Relaxed structures: Cr17SiAl9

A second Si atom was put on Cr sites at different distances from the first, in Si-doped Cr2Al. All runs used one cell of 27 atoms, in which the atoms and the lattice relaxed.

Cr17SiAl9 (I4mm), relaxed in r2SCAN:
{"group": "I4mm", "cell": {"a": 8.784, "c": 8.649}, "sites": [["Al", "2a", 0, 0, 0.6658], ["Al", "8c", 0.1712, 0.1712, 0.1697], ["Al", "8d", 0, 0.3328, 0.6662], ["Cr", "2a", 0, 0, 0.34], ["Cr", "8c", 0.1679, 0.1679, 0.4804], ["Cr", "8c", 0.1699, 0.1699, 0.852], ["Cr", "8d", 0, 0.3299, 0.982], ["Cr", "8d", 0, 0.3335, 0.3494], ["Si", "2a", 0, 0, 0.9955]]}

Cr17SiAl9 (I4mm), relaxed in PBEsol:
{"group": "I4mm", "cell": {"a": 8.766, "c": 8.592}, "sites": [["Al", "2a", 0, 0, 0.6649], ["Al", "8c", 0.1712, 0.1712, 0.1697], ["Al", "8d", 0, 0.3328, 0.6663], ["Cr", "2a", 0, 0, 0.3406], ["Cr", "8c", 0.1681, 0.1681, 0.4809], ["Cr", "8c", 0.1699, 0.1699, 0.8516], ["Cr", "8d", 0, 0.3305, 0.9821], ["Cr", "8d", 0, 0.3336, 0.3494], ["Si", "2a", 0, 0, 0.9948]]}

Cr16Si2Al9 (C2/m), close pair, relaxed in r2SCAN:
{"group": "C2/m", "cell": {"a": 8.658, "b": 12.4, "c": 7.576, "beta": 124.77}, "sites": [["Al", "2a", 0, 0, 0], ["Al", "4g", 0, 0.3346, 0], ["Al", "4i", 0.1647, 0.5, 0.3167], ["Al", "8j", 0.163, 0.1715, 0.3344], ["Cr", "4i", 0.0086, 0, 0.6655], ["Cr", "4i", 0.1893, 0.5, 0.0015], ["Cr", "8j", 0.0161, 0.3333, 0.6608], ["Cr", "8j", 0.1493, 0.168, 0.6678], ["Cr", "8j", 0.1827, 0.1648, 0.0014], ["Si", "4i", 0.1687, 0.5, 0.6693]]}

Cr16Si2Al9 (C2/m), close pair, relaxed in PBEsol:
{"group": "C2/m", "cell": {"a": 8.607, "b": 12.37, "c": 7.547, "beta": 124.57}, "sites": [["Al", "2c", 0, 0, 0.5], ["Al", "4h", 0, 0.3346, 0.5], ["Al", "4i", 0.1656, 0.5, 0.8174], ["Al", "8j", 0.163, 0.1715, 0.8344], ["Cr", "4i", 0.0086, 0, 0.1655], ["Cr", "4i", 0.1885, 0.5, 0.5009], ["Cr", "8j", 0.0161, 0.3331, 0.1611], ["Cr", "8j", 0.1498, 0.1682, 0.1684], ["Cr", "8j", 0.1819, 0.1652, 0.5001], ["Si", "4i", 0.1687, 0.5, 0.1699]]}

Cr16Si2Al9 (Imm2), middle pair, relaxed in r2SCAN:
{"group": "Imm2", "cell": {"a": 8.765, "b": 8.84, "c": 8.635}, "sites": [["Al", "2b", 0, 0.5, 0.6659], ["Al", "4c", 0.1682, 0, 0.1682], ["Al", "4d", 0, 0.1665, 0.6659], ["Al", "8e", 0.1742, 0.3416, 0.1711], ["Cr", "2b", 0, 0.5, 0.3521], ["Cr", "2b", 0, 0.5, 0.9818], ["Cr", "4c", 0.1667, 0, 0.8563], ["Cr", "4c", 0.167, 0, 0.4776], ["Cr", "4d", 0, 0.1686, 0.3369], ["Cr", "8e", 0.1725, 0.3344, 0.4817], ["Cr", "8e", 0.1727, 0.3386, 0.8476], ["Si", "4d", 0, 0.1786, 0.9943]]}

Cr16Si2Al9 (Imm2), middle pair, relaxed in PBEsol:
{"group": "Imm2", "cell": {"a": 8.749, "b": 8.814, "c": 8.591}, "sites": [["Al", "2b", 0, 0.5, 0.6661], ["Al", "4c", 0.1683, 0, 0.1686], ["Al", "4d", 0, 0.1666, 0.6649], ["Al", "8e", 0.1743, 0.3414, 0.1713], ["Cr", "2b", 0, 0.5, 0.352], ["Cr", "2b", 0, 0.5, 0.9819], ["Cr", "4c", 0.1663, 0, 0.8556], ["Cr", "4c", 0.1674, 0, 0.4784], ["Cr", "4d", 0, 0.1688, 0.3377], ["Cr", "8e", 0.1721, 0.3346, 0.4821], ["Cr", "8e", 0.1725, 0.3385, 0.8472], ["Si", "4d", 0, 0.1785, 0.9937]]}

Cr16Si2Al9 (Fmm2), far pair, relaxed in r2SCAN:
{"group": "Fmm2", "cell": {"a": 12.445, "b": 12.464, "c": 8.62}, "sites": [["Al", "4a", 0, 0, 0.3318], ["Al", "8c", 0, 0.1623, 0.8282], ["Al", "8d", 0.1658, 0, 0.8339], ["Al", "16e", 0.1699, 0.1672, 0.3311], ["Cr", "4a", 0, 0, 0.0218], ["Cr", "4a", 0, 0, 0.6473], ["Cr", "8c", 0, 0.1628, 0.1562], ["Cr", "8d", 0.1643, 0, 0.5189], ["Cr", "8d", 0.1661, 0, 0.1527], ["Cr", "16e", 0.1655, 0.1683, 0.0188], ["Cr", "16e", 0.17, 0.1667, 0.65], ["Si", "8c", 0, 0.1688, 0.5101]]}

Cr16Si2Al9 (Fmm2), far pair, relaxed in PBEsol:
{"group": "Fmm2", "cell": {"a": 12.412, "b": 12.44, "c": 8.575}, "sites": [["Al", "4a", 0, 0, 0.3319], ["Al", "8c", 0, 0.1621, 0.829], ["Al", "8d", 0.1659, 0, 0.8338], ["Al", "16e", 0.1699, 0.1671, 0.3309], ["Cr", "4a", 0, 0, 0.021], ["Cr", "4a", 0, 0, 0.6478], ["Cr", "8c", 0, 0.1627, 0.1562], ["Cr", "8d", 0.1649, 0, 0.5189], ["Cr", "8d", 0.1661, 0, 0.1525], ["Cr", "16e", 0.1661, 0.168, 0.0184], ["Cr", "16e", 0.1698, 0.1666, 0.6503], ["Si", "8c", 0, 0.169, 0.5104]]}
